Relaxed structures: MoPt4

Films of MoPt4 with (110) faces were cut to different thicknesses. Each has the bulk's composition, and bare surfaces. Indices refer to the conventional cell of the ordered crystal (I4/mmm). On the cubic axes of the simpler crystal in which Mo and Pt aren't told apart, (110) is of the type {100}. The in-plane lattice was held at the bulk's, and all atoms relaxed.

MoPt4 (I4/mmm), relaxed in r2SCAN+SOC:
{"group": "I4/mmm", "cell": {"a": 2.747, "c": 20.17}, "sites": [["Mo", "2a", 0, 0, 0], ["Pt", "4e", 0, 0, 0.1999], ["Pt", "4e", 0, 0, 0.404]]}

The (110) surface of MoPt4 (I4/mmm), 3.9 Å film, relaxed in r2SCAN:
10
Lattice="3.8867 0 0 -1.9433 10.0852 0 0 0 14.9361" pbc="T T F"
Pt 1.943 4.064 6.527
Pt 0 6.022 6.527
Pt 0 1.975 6.561
Pt 1.943 8.11 6.561
Mo 1.943 0 6.661
Mo 0 0 8.275
Pt 1.943 1.975 8.375
Pt 0 4.064 8.409
Pt 1.943 6.022 8.409
Pt 0 8.11 8.375

The (110) surface of MoPt4 (I4/mmm), 3.9 Å film, relaxed in PBEsol:
10
Lattice="3.8722 0 0 -1.9361 9.9856 0 0 0 14.9361" pbc="T T F"
Pt 1.936 4.023 6.528
Pt 0 5.962 6.528
Pt 0 1.971 6.569
Pt 1.936 8.014 6.569
Mo 1.936 0 6.66
Mo 0 0 8.276
Pt 1.936 1.971 8.367
Pt 0 4.023 8.408
Pt 1.936 5.962 8.408
Pt 0 8.014 8.367

The (110) surface of MoPt4 (I4/mmm), 3.9 Å film, relaxed in r2SCAN+SOC:
10
Lattice="3.8852 0 0 -1.9426 10.085 0 0 0 14.9361" pbc="T T F"
Pt 1.943 4.065 6.529
Pt 0 6.02 6.529
Pt 0 1.985 6.562
Pt 1.943 8.1 6.562
Mo 1.943 0 6.667
Mo 0 0 8.269
Pt 1.943 1.985 8.374
Pt 0 4.065 8.407
Pt 1.943 6.02 8.407
Pt 0 8.1 8.374

The (110) surface of MoPt4 (I4/mmm), 5.8 Å film, relaxed in r2SCAN:
15
Lattice="3.8867 0 0 -1.9433 10.0852 0 0 0 16.8722" pbc="T T F"
Pt 0 1.94 6.546
Pt 1.943 8.145 6.546
Mo 1.943 0 6.563
Pt 1.943 4.019 6.555
Pt 0 6.067 6.555
Mo 0 0 8.436
Pt 1.943 1.867 8.436
Pt 0 4.021 8.436
Pt 1.943 6.064 8.436
Pt 0 8.218 8.436
Mo 1.943 0 10.309
Pt 0 1.94 10.326
Pt 1.943 4.019 10.318
Pt 0 6.067 10.318
Pt 1.943 8.145 10.326

The (110) surface of MoPt4 (I4/mmm), 5.8 Å film, relaxed in PBEsol:
15
Lattice="3.8722 0 0 -1.9361 9.9856 0 0 0 16.8722" pbc="T T F"
Pt 1.936 3.984 6.55
Pt 0 6.002 6.55
Mo 1.936 0 6.571
Pt 0 1.948 6.57
Pt 1.936 8.038 6.57
Mo 0 0 8.436
Pt 1.936 1.865 8.436
Pt 0 3.995 8.436
Pt 1.936 5.991 8.436
Pt 0 8.12 8.436
Mo 1.936 0 10.301
Pt 0 1.948 10.302
Pt 1.936 3.984 10.322
Pt 0 6.002 10.322
Pt 1.936 8.038 10.302

The (110) surface of MoPt4 (I4/mmm), 5.8 Å film, relaxed in r2SCAN+SOC:
15
Lattice="3.8852 0 0 -1.9426 10.085 0 0 0 16.8722" pbc="T T F"
Pt 1.943 4.024 6.55
Pt 0 6.061 6.55
Mo 1.943 0 6.564
Pt 0 1.946 6.551
Pt 1.943 8.139 6.551
Mo 0 0 8.436
Pt 1.943 1.874 8.436
Pt 0 4.032 8.436
Pt 1.943 6.053 8.436
Pt 0 8.211 8.436
Mo 1.943 0 10.309
Pt 0 1.946 10.321
Pt 1.943 4.024 10.322
Pt 0 6.061 10.322
Pt 1.943 8.139 10.321

The (110) surface of MoPt4 (I4/mmm), 7.7 Å film, relaxed in r2SCAN:
20
Lattice="3.8867 0 0 -1.9433 10.0852 0 0 0 18.8083" pbc="T T F"
Pt 1.943 4.032 6.548
Pt 0 6.053 6.548
Mo 1.943 0 6.568
Pt 0 2.011 6.572
Pt 1.943 8.074 6.572
Mo 0 0 8.265
Pt 1.943 1.891 8.448
Pt 0 8.195 8.448
Pt 0 4.025 8.451
Pt 1.943 6.06 8.451
Pt 0 1.891 10.361
Pt 1.943 4.025 10.358
Pt 0 6.06 10.358
Pt 1.943 8.195 10.361
Mo 1.943 0 10.543
Mo 0 0 12.24
Pt 1.943 2.011 12.236
Pt 0 8.074 12.236
Pt 0 4.032 12.26
Pt 1.943 6.053 12.26

The (110) surface of MoPt4 (I4/mmm), 7.7 Å film, relaxed in PBEsol:
20
Lattice="3.8722 0 0 -1.9361 9.9856 0 0 0 18.8083" pbc="T T F"
Mo 1.936 0 6.582
Pt 0 1.99 6.587
Pt 1.936 3.992 6.552
Pt 0 5.993 6.552
Pt 1.936 7.995 6.587
Mo 0 0 8.3
Pt 1.936 1.885 8.45
Pt 0 3.991 8.449
Pt 1.936 5.995 8.449
Pt 0 8.1 8.45
Pt 0 1.885 10.359
Pt 1.936 3.991 10.359
Pt 0 5.995 10.359
Pt 1.936 8.1 10.359
Mo 1.936 0 10.508
Mo 0 0 12.227
Pt 1.936 1.99 12.221
Pt 0 7.995 12.221
Pt 0 3.992 12.257
Pt 1.936 5.993 12.257

The (110) surface of MoPt4 (I4/mmm), 7.7 Å film, relaxed in r2SCAN+SOC:
20
Lattice="3.8852 0 0 -1.9426 10.085 0 0 0 18.8083" pbc="T T F"
Pt 1.943 4.038 6.543
Pt 0 6.047 6.543
Mo 1.943 0 6.573
Pt 0 2.02 6.572
Pt 1.943 8.065 6.572
Mo 0 0 8.264
Pt 1.943 1.897 8.447
Pt 0 4.032 8.448
Pt 1.943 6.053 8.448
Pt 0 8.188 8.447
Pt 0 1.897 10.361
Pt 1.943 4.032 10.36
Pt 0 6.053 10.36
Pt 1.943 8.188 10.361
Mo 1.943 0 10.544
Mo 0 0 12.235
Pt 1.943 2.02 12.236
Pt 0 8.065 12.236
Pt 0 4.038 12.265
Pt 1.943 6.047 12.265
